Relaxed structures: Ga2AlP3

In Ga2AlP3, one Ga atom in 12 (site 3 of 4) was replaced by Zn, Cd or Pb. All runs used one cell of 36 atoms, in which the atoms and the lattice relaxed.

Zn substituting for Ga (site 3 of 4) in Ga2AlP3 (P3m1), 1 in 12, relaxed in PBEsol:
{"group": "P31m", "cell": {"a": 6.675, "c": 18.829}, "sites": [["Al", "1a", 0, 0, 0.8333], ["Al", "2b", "1/3", "2/3", 0.8333], ["Al", "3c", 0, 0.3312, 0.4985], ["Ga", "2b", "1/3", "2/3", 0.3313], ["Ga", "3c", 0, 0.3332, 0.0009], ["Ga", "3c", 0, 0.6655, 0.168], ["Ga", "3c", 0, 0.6671, 0.6661], ["P", "1a", 0, 0, 0.4577], ["P", "1a", 0, 0, 0.9591], ["P", "2b", "1/3", "2/3", 0.4574], ["P", "2b", "1/3", "2/3", 0.9592], ["P", "3c", 0, 0.3325, 0.1256], ["P", "3c", 0, 0.3339, 0.6249], ["P", "3c", 0, 0.6667, 0.7919], ["P", "3c", 0, 0.6689, 0.2921], ["Zn", "1a", 0, 0, 0.3331]]}

Cd substituting for Ga (site 3 of 4) in Ga2AlP3 (P3m1), 1 in 12, relaxed in PBEsol:
{"group": "P31m", "cell": {"a": 6.699, "c": 18.932}, "sites": [["Al", "1a", 0, 0, 0.1669], ["Al", "2b", "1/3", "2/3", 0.1667], ["Al", "3c", 0, 0.3348, 0.4991], ["Cd", "1a", 0, 0, 0.6651], ["Ga", "2b", "1/3", "2/3", 0.6679], ["Ga", "3c", 0, 0.3325, 0.0004], ["Ga", "3c", 0, 0.6633, 0.8345], ["Ga", "3c", 0, 0.6677, 0.3327], ["P", "1a", 0, 0, 0.042], ["P", "1a", 0, 0, 0.5334], ["P", "2b", "1/3", "2/3", 0.0414], ["P", "2b", "1/3", "2/3", 0.5423], ["P", "3c", 0, 0.3309, 0.8763], ["P", "3c", 0, 0.3354, 0.3735], ["P", "3c", 0, 0.6518, 0.7112], ["P", "3c", 0, 0.6669, 0.2076]]}

Pb substituting for Ga (site 3 of 4) in Ga2AlP3 (P3m1), 1 in 12, spin-polarized, relaxed in PBEsol:
{"group": "P31m", "cell": {"a": 6.726, "c": 19.036}, "sites": [["Al", "1a", 0, 0, 0.1669], ["Al", "2b", "1/3", "2/3", 0.1666], ["Al", "3c", 0, 0.6607, 0.4963], ["Ga", "2b", "1/3", "2/3", 0.6664], ["Ga", "3c", 0, 0.3322, 0.3315], ["Ga", "3c", 0, 0.338, 0.8375], ["Ga", "3c", 0, 0.6682, 0.0018], ["P", "1a", 0, 0, 0.043], ["P", "1a", 0, 0, 0.526], ["P", "2b", "1/3", "2/3", 0.042], ["P", "2b", "1/3", "2/3", 0.5414], ["P", "3c", 0, 0.333, 0.2072], ["P", "3c", 0, 0.3693, 0.7141], ["P", "3c", 0, 0.664, 0.3723], ["P", "3c", 0, 0.6698, 0.8777], ["Pb", "1a", 0, 0, 0.6663]]}
